Computed properties of NiVTe4 (P21/m)

The starting structure is that of NiTe2 (P-3m1), with 1/2 of the Ni replaced by V in one ordered arrangement.

How was it computed?
Structure relaxed by PBEsol in the program GPAW. Relaxed separately: the machine-learned potential PET-OMat-S.

Computing times, on virtual CPUs of a shared server
Method | k-points | One run
PBEsol (GPAW) | 6×9×3 | 5.9 min on 8 CPUs
PET-OMat-S | n/a | under 1 s on 1 CPU
One run is the wall time to compute the 12-atom cell from scratch, at fixed geometry with those k-points, plus any analysis of its bands, orbitals and charges, which differs between methods.

The density of states is a broadened average over interpolated bands, and can be 20% or more from the value at the Fermi level itself. The properties listed below are for a state with no moment on Ni.

Where are the atoms?
data_NiVTe4
_symmetry_space_group_name_H-M 'P21/m'
_symmetry_Int_Tables_number 11
_cell_length_a 6.115
_cell_length_b 3.58
_cell_length_c 13.002
_cell_angle_alpha 90
_cell_angle_beta 93.6
_cell_angle_gamma 90
loop_
_atom_site_label
_atom_site_fract_x
_atom_site_fract_y
_atom_site_fract_z
V1 0.0072 0.25 0.0949
Ni1 0.0018 0.25 0.6278
Te1 0.2162 0.25 0.2852
Te2 0.2261 0.25 0.7998
Te3 0.7789 0.25 0.4568
Te4 0.302 0.75 0.0525

What does the calculation predict?
Property | PBEsol | PET-OMat-S
Formation energy (eV/atom) | −0.281 | −0.259
Volume per atom (Å³) | 23.67 | 25.95
Density of states within 0.4 eV of E_F (states/eV per atom) | 0.60 | n/a

It has no band gap in PBEsol, and the states at the Fermi level are mainly V d and Te p.

What is known of its stability?
At 0 K, PET-OMat-S finds almost no stiffness against one strain.